Relaxed structures: Au2PbP2

One point defect at a time was put into Au2PbP2: P vacancy; P-on-Au antisite (3-fold site). The perfect cell has 30 atoms. Its lattice was held, and the atoms relaxed.

Au2PbP2 (Cmcm), relaxed in PBEsol (Quantum ESPRESSO):
{"group": "Cmcm", "cell": {"a": 3.225, "b": 11.394, "c": 11.211}, "sites": [["Au", "4a", 0, 0, 0], ["Au", "4c", 0, 0.2231, 0.25], ["P", "8f", 0, 0.2009, 0.044], ["Pb", "4c", 0, 0.4764, 0.25]]}

A neutral P vacancy in Au2PbP2 (Cmcm), 30-atom cell, relaxed in PBEsol (Quantum ESPRESSO):
29
Lattice="4.8374 -5.6968 0 -4.8374 -5.6968 0 0 0 -11.2114" pbc="T T T"
P -0.066 -8.965 -10.727
P -1.546 -3.269 -10.727
Au 1.612 -5.722 -10.497
Pb -3.225 -7.064 -9.581
Au 1.612 -3.922 -8.494
Au 0.015 -8.839 -8.394
Au -1.628 -3.142 -8.394
Pb -0.361 -5.987 -8.204
Pb 3.586 -5.987 -8.204
P 1.612 -3.411 -6.164
P 0.03 -9.106 -6.071
P -1.643 -3.409 -6.071
Au 1.612 -5.683 -5.636
Au -4.773 -5.679 -5.483
Au -1.677 -5.679 -5.483
P -1.634 -8.001 -5.141
P 1.612 -7.948 -5.071
P 0.021 -2.304 -5.141
Au -1.632 -8.154 -2.816
Pb 0.017 -5.352 -2.817
Pb 3.208 -5.352 -2.817
Au 0.02 -2.457 -2.816
Au 1.612 -8.073 -2.728
Pb -3.225 -5.253 -2.699
P -1.6 -7.792 -0.507
P -0.012 -2.095 -0.507
P 1.612 -7.851 -0.384
Au -1.251 -5.498 -0.137
Au 4.476 -5.498 -0.137

A neutral P-on-Au antisite (3-fold site) in Au2PbP2 (Cmcm), 30-atom cell, relaxed in PBEsol (Quantum ESPRESSO):
{"group": "Amm2", "cell": {"a": 11.211, "b": 9.675, "c": 11.394}, "sites": [["Au", "2a", 0, 0, 0.5598], ["Au", "4c", 0.247, 0, 0.3343], ["Au", "4d", 0, 0.177, 0.0534], ["Au", "4e", 0.5, 0.1768, 0.6075], ["Au", "8f", 0.2544, 0.1648, 0.8343], ["P", "2b", 0.5, 0, 0.1151], ["P", "4c", 0.2061, 0, 0.5354], ["P", "4c", 0.2898, 0, 0.1346], ["P", "8f", 0.2062, 0.1669, 0.0344], ["P", "8f", 0.2946, 0.167, 0.6322], ["Pb", "2a", 0, 0, 0.814], ["Pb", "2b", 0.5, 0, 0.867], ["Pb", "4d", 0, 0.166, 0.3068], ["Pb", "4e", 0.5, 0.1611, 0.3483]]}
